Computed properties of Nb2Mg (I4/mmm)

This crystal was derived from Nb2In (I4/mmm) by replacing In by Mg.

Our DFT code relaxed the cell in r2SCAN, with our DFT code's soft PAW datasets, plane waves to 500 eV, Gaussian smearing of 0.1 eV. That geometry also served for RPA@r2SCAN (VASP). A copy was also relaxed with the hybrid HSE06 (our DFT code) and PBEsol (our DFT code).

Computing times, on virtual CPUs of a shared Intel Xeon server
Method | k-points | One run
r2SCAN (our DFT code) | 11×11×11 | 46 s on 1 CPU
r2SCAN (VASP) | 11×11×11 | not given
PBEsol (our DFT code) | 11×11×11 | 44 s on 1 CPU
OFR2 (VASP) | 11×11×11 | not given
r2SCAN (our DFT code, second run) | 11×11×11 | 22 s on 1 CPU
HSE06 (our DFT code) | 9×9×9 | 30 s on 4 CPUs
HISS (our DFT code) | 9×9×9 | 32 s on 4 CPUs
RPA@r2SCAN (VASP) | n/a | not given
PBEsol+DMFT (w2dynamics) | 16×16×16 | not given
One run is the wall time to compute the 3-atom cell from scratch, at fixed geometry with those k-points, plus any analysis of its bands, orbitals and charges, which differs between methods. The RPA's time for a cell covers about twenty starts of its program, on the primitive cell and several k-meshes, which count as one run. DMFT's k-points and times are for primitive cells, which can have fewer atoms, and one run covers its bands and all the iterations of its loop.

The RPA's numerical error is about 5 meV per atom in a crystal with a clear gap and 15 in one without, or at times three times that, so it doesn't resolve smaller differences. The Fermi velocity is from interpolated bands, which at times puts it 10 to 20% too low. HSE06 tends to make a metal's bands too wide and its moments too large, so a GGA is often nearer to measurement. The density of states is a broadened average over interpolated bands, and can be 20% or more from the value at the Fermi level itself.

Tetragonal, I4/mmm (No. 139), with a = 3.465 Å, c = 9.543 Å
Nb 4e (0, 0, 0.316)
Mg 2a (0, 0, 0)

At 0 K, HSE06 finds no imaginary vibration at the zone centre, though the machine-learned potential PET-OMAD-S finds it unstable, with imaginary vibration in a supercell of 24 atoms (down to 33i cm⁻¹). In r2SCAN it is unstable against its elements.

Property | Method and value
Formation energy (eV/atom) | r2SCAN gives 0.293, HSE06 gives 0.312, PBEsol gives 0.309, RPA@r2SCAN gives 0.303
Volume per atom (Å³) | r2SCAN gives 19.10, HSE06 gives 18.98, PBEsol gives 18.60
Bulk modulus (GPa) | r2SCAN gives 92, HSE06 gives 97, PBEsol gives 95
Density of states at E_F (states/eV per atom) | r2SCAN gives 1.17, HSE06 gives 1.00, PBEsol gives 1.17
Shear modulus (GPa) | r2SCAN gives 40, PBEsol gives 45
Debye temperature from elasticity (K) | r2SCAN gives 319, PBEsol gives 336
Highest phonon at Γ (cm⁻¹) | HSE06 gives 293
Mean Fermi velocity (10⁵ m/s) | r2SCAN gives 3.1, HSE06 gives 3.3, PBEsol gives 3.1

It has no band gap in r2SCAN, and the states at the Fermi level are mainly Nb d. It has none in HSE06 or HISS either. Dynamical mean-field theory (PBEsol+DMFT in w2dynamics; U = 3 eV and J = 0.48 eV on Nb d) describes the paramagnet at 600 K. Such results depend on U and J. The paramagnet is a Fermi liquid. It has a mass enhancement of 1.1 and no large unscreened d moment.